Relaxed structures: NaInI4

Superlattices of NaInI4 and CuInI4 were built with (0001) interfaces. Each has n planes of Na and then n of Cu, and n was varied. Each stands free: its atoms and lattice relaxed, so the two kinds of layer share one in-plane lattice. The two pure crystals are given unstrained, in the same structure.

NaCuIn2I8 (P3m1), 2 + 2 superlattice, spin-polarized, unstable to distortion according to a learned potential, relaxed in PBE+D3(BJ) (VASP):
{"group": "P3m1", "cell": {"a": 4.176, "c": 52.739}, "sites": [["Cu", "1a", 0, 0, 0.2221], ["Cu", "1a", 0, 0, 0.4657], ["I", "1a", 0, 0, 0.1364], ["I", "1a", 0, 0, 0.3796], ["I", "1a", 0, 0, 0.6224], ["I", "1a", 0, 0, 0.8792], ["I", "1b", "1/3", "2/3", 0.009], ["I", "1b", "1/3", "2/3", 0.25], ["I", "1b", "1/3", "2/3", 0.4942], ["I", "1b", "1/3", "2/3", 0.7532], ["I", "1c", "2/3", "1/3", 0.0651], ["I", "1c", "2/3", "1/3", 0.1936], ["I", "1c", "2/3", "1/3", 0.3073], ["I", "1c", "2/3", "1/3", 0.4377], ["I", "1c", "2/3", "1/3", 0.551], ["I", "1c", "2/3", "1/3", 0.6779], ["I", "1c", "2/3", "1/3", 0.8089], ["I", "1c", "2/3", "1/3", 0.9338], ["In", "1b", "1/3", "2/3", 0.1004], ["In", "1b", "1/3", "2/3", 0.3435], ["In", "1b", "1/3", "2/3", 0.5872], ["In", "1b", "1/3", "2/3", 0.8442], ["Na", "1a", 0, 0, 0.7157], ["Na", "1a", 0, 0, 0.9716]]}

CuInI4 (P3m1), unstable to distortion according to a learned potential, relaxed in PBE+D3(BJ) (VASP):
{"group": "P3m1", "cell": {"a": 4.09, "c": 13.06}, "sites": [["Cu", "1a", 0, 0, 0.8755], ["I", "1a", 0, 0, 0.5235], ["I", "1b", "1/3", "2/3", 0.2256], ["I", "1b", "1/3", "2/3", 0.7591], ["I", "1c", "2/3", "1/3", 0.9915], ["In", "1c", "2/3", "1/3", 0.3747]]}
